Relaxed structures: Pd2AgSn2

Films of Pd2AgSn2 with (11-20) faces were cut to different thicknesses. Each has the bulk's composition, and bare surfaces. The in-plane lattice was held at the bulk's, and all atoms relaxed.

The (11-20) surface of Pd2AgSn2 (P3m1), 4.4 Å film, relaxed in PBEsol (VASP):
10
Lattice="5.6019 0 0 0 7.6798 0 0 0 15.2169" pbc="T T F"
Sn 3.908 3.722 6.396
Pd 4.37 6.423 6.428
Ag 0.01 1.266 6.647
Sn 1.519 6.558 6.552
Pd 2.798 1.23 6.793
Pd 2.798 5.07 8.424
Ag 0.01 5.106 8.57
Sn 1.519 2.718 8.665
Pd 4.37 2.583 8.789
Sn 3.908 7.562 8.821

The (11-20) surface of Pd2AgSn2 (P3m1), 6.7 Å film, relaxed in PBEsol (VASP):
15
Lattice="5.6019 0 0 0 7.6798 0 0 0 17.4338" pbc="T T F"
Sn 3.739 3.764 6.394
Pd 4.339 6.332 6.48
Ag 0.032 1.249 6.607
Sn 1.522 6.535 6.631
Pd 2.81 1.247 6.773
Sn 1.53 2.645 8.717
Pd 4.446 2.671 8.717
Pd 2.843 5.077 8.717
Ag 0.091 5.166 8.717
Sn 4.019 7.626 8.717
Pd 2.81 1.247 10.661
Ag 0.032 1.249 10.827
Sn 1.522 6.535 10.803
Sn 3.739 3.764 11.039
Pd 4.339 6.332 10.954

The (11-20) surface of Pd2AgSn2 (P3m1), 8.9 Å film, relaxed in PBEsol (VASP):
20
Lattice="5.6019 0 0 0 7.6798 0 0 0 19.6507" pbc="T T F"
Sn 3.731 3.771 6.368
Pd 4.348 6.329 6.491
Ag 0.014 1.229 6.579
Sn 1.528 6.505 6.562
Pd 2.784 1.254 6.716
Sn 1.535 2.608 8.714
Pd 4.427 2.612 8.699
Ag 0.094 5.16 8.681
Sn 3.911 7.662 8.714
Pd 2.838 5.108 8.757
Pd 2.838 1.268 10.894
Sn 3.911 3.822 10.936
Sn 1.535 6.448 10.937
Ag 0.094 1.32 10.97
Pd 4.427 6.452 10.952
Pd 2.784 5.094 12.935
Sn 1.528 2.665 13.088
Ag 0.014 5.069 13.071
Pd 4.348 2.49 13.16
Sn 3.731 7.611 13.283
